Monoclinic Li2ThSnSe4 from first principles

The starting structure is a calculated one from the Alexandria database (agm004857965).

Method
We optimised the atoms and lattice with plane-wave r2SCAN in our DFT code, keeping the symmetry. We then ran the hybrid HSE06 (VASP) on the result. For comparison we relaxed it with PBEsol (our DFT code) and the machine-learned potential PET-OMat-S+D3(BJ).

Computing times, on virtual CPUs of a shared AMD EPYC server
Method | k-points | One run
r2SCAN (our DFT code) | 4×6×4 | 52 s on 1 CPU
PBEsol (our DFT code) | 4×6×4 | 30 s on 1 CPU
SCAN (VASP) | 4×6×4 | not given
MGGAC (VASP) | 4×6×4 | not given
DD-r2SCANH (VASP) | 2×3×2 | not given
HSE06 (VASP) | 2×3×2 | not given
PET-OMat-S+D3(BJ) | n/a | under 1 s on 1 CPU
One run is the wall time to compute the 8-atom cell from scratch, at fixed geometry with those k-points, plus any analysis of its bands, orbitals and charges, which differs between methods. One run of DD-r2SCANH (VASP) leaves out the run for its permittivity.

Spin-orbit coupling is left out of the properties listed below, though the crystal holds Th.

Structure
The crystal is monoclinic, P2/m (No. 10), with a = 6.869 Å, b = 4.222 Å, c = 7.362 Å, β = 110.0°. Its sites are Li 1a (0, 0, 0), 1f (0, 1/2, 1/2); Se 2m (0.244, 0, 0.755), 2n (0.244, 1/2, 0.237); Sn 1g (1/2, 0, 1/2); Th 1e (1/2, 1/2, 0). Li has 6 Se at 2.85 to 2.96 Å; Th has 6 Se at 2.88 to 2.94 Å; Sn has 6 Se at 2.98 to 2.99 Å.

Properties
Property | Method and value
Band gap (eV) | r2SCAN gives 1.11, HSE06 gives 1.32, PBEsol gives 0.68
Formation energy (eV/atom) | r2SCAN gives −1.373, PBEsol gives −1.204, PET-OMat-S+D3(BJ) gives −1.242
Volume per atom (Å³) | r2SCAN gives 25.07, PBEsol gives 23.97, PET-OMat-S+D3(BJ) gives 23.75
Bulk modulus (GPa) | PBEsol gives 40, PET-OMat-S+D3(BJ) gives 42
Harmonic-mean electron mass (m_e) | r2SCAN gives 0.787, PBEsol gives 0.677
Shear modulus (GPa) | PBEsol gives 21, PET-OMat-S+D3(BJ) gives 23

In r2SCAN the gap is indirect; the valence edge is mainly Se p and Sn s; the conduction edge is mainly Th d.

Stability
At 0 K, r2SCAN finds a vibration that is very soft or unstable, though PBEsol finds no imaginary vibration at the zone centre.